Relaxed structures: HfTi2Fe

In HfTi2Fe, every Ti atom was replaced by Sc, Zr or Ta. Each began in the structure of HfTi2Fe, and the atoms and the lattice relaxed within its symmetry.

HfSc2Fe (P4/mmm), held on the lattice of HfTi2Fe, relaxed in LDA (VASP):
{"group": "P4/mmm", "cell": {"a": 2.956, "c": 6.864}, "sites": [["Fe", "1a", 0, 0, 0], ["Hf", "1b", 0, 0, 0.5], ["Sc", "2h", 0.5, 0.5, 0.2031]]}
